Ag3Cu4 (Cm)

The starting structure is a calculated one from the Open Quantum Materials Database.

Method
Our DFT code relaxed the cell in r2SCAN, with our DFT code's soft PAW datasets, plane waves to 500 eV, Gaussian smearing of 0.1 eV. A copy was also relaxed with PBEsol (our DFT code) and the machine-learned potential PET-OMAD-S.

Computing times, on virtual CPUs of a shared AMD EPYC server
Method | k-points | One run
r2SCAN (our DFT code) | 14×14×6 | 1.9 min on 4 CPUs
r2SCAN (VASP) | 14×14×6 | not given
PBEsol (our DFT code) | 14×14×6 | 2 min on 2 CPUs
r2SCAN+D3(BJ)-ATM+SOC (our DFT code) | 14×14×6 | 2.5 min on 6 CPUs
HSE06 (our DFT code) | 13×13×6 | 96 s on 16 CPUs
PET-OMAD-S | n/a | under 1 s on 1 CPU
One run is the wall time to compute the 7-atom cell from scratch, at fixed geometry with those k-points, plus any analysis of its bands, orbitals and charges, which differs between methods.

The density of states is a broadened average over interpolated bands, and can be 20% or more from the value at the Fermi level itself.

Properties
Property | r2SCAN | PBEsol | PET-OMAD-S
Formation energy (eV/atom) | 0.099 | 0.085 | 0.081
Volume per atom (Å³) | 14.00 | 13.68 | 13.66
Bulk modulus (GPa) | n/a | 140 | 134
Density of states at E_F (states/eV per atom) | 0.25 | 0.26 | n/a
Highest phonon at Γ (cm⁻¹) | n/a | 232 | 232

It has no band gap in r2SCAN. It has none in HSE06 either.

Stability
At 0 K, PBEsol finds no imaginary vibration at the zone centre. In r2SCAN it is unstable against its elements.

Structure
The crystal is monoclinic (Cm). Its primitive cell in extended XYZ format, in Å:
7
Lattice="0 -2.7779 0 -5.3902 1.389 -0.036 1.8512 0 -6.5348" pbc="T T T"
Cu 1.85 0 -6.534
Cu -0.752 0 -2.558
Cu -1.509 0 -5.928
Cu -1.897 -1.389 -0.869
Ag -3.986 0 -1.921
Ag 0.397 -1.389 -4.648
Ag -2.553 -1.389 -3.943